ScZn4 (I4/mmm)

This crystal was derived from ScCd4 (I4/m; itself made from ScAg4 by substitution) by replacing Cd by Zn.

Method
The geometry is from PBEsol (VASP, 450 eV cutoff) under symmetry constraints. Values from the machine-learned potential PET-MAD-S 1.6 follow a separate relaxation.

Computing times, on virtual CPUs of a shared server
Method | k-points | One run
PBEsol (VASP) | 10×10×10 | 3.2 min on 1 CPU
PET-MAD-S 1.6 | n/a | under 1 s on 1 CPU
One run is the wall time to compute the 5-atom cell from scratch, at fixed geometry with those k-points, plus any analysis of its bands, orbitals and charges, which differs between methods.

The density of states is a broadened average over interpolated bands, and can be 20% or more from the value at the Fermi level itself.

Structure
Tetragonal, I4/mmm (No. 139), with a = 6.004 Å, c = 4.315 Å
Sc 2a (0, 0, 0)
Zn 8j (0.199, 1/2, 0)

Stability
At 0 K, local-orbital LDA in the program SIESTA finds it unstable, with imaginary vibration at the zone centre (down to 28i cm⁻¹).

Properties
Formation energy (eV/atom): PBEsol gives −0.211, PET-MAD-S 1.6 gives −0.252
Volume per atom (Å³): PBEsol gives 15.55, PET-MAD-S 1.6 gives 15.88
Bulk modulus (GPa): PET-MAD-S 1.6 gives 79
Density of states at E_F (states/eV per atom): PBEsol gives 0.26
Highest phonon at Γ (cm⁻¹): PET-MAD-S 1.6 gives 275

It has no band gap in PBEsol, and the states at the Fermi level are mainly Sc d and Zn p.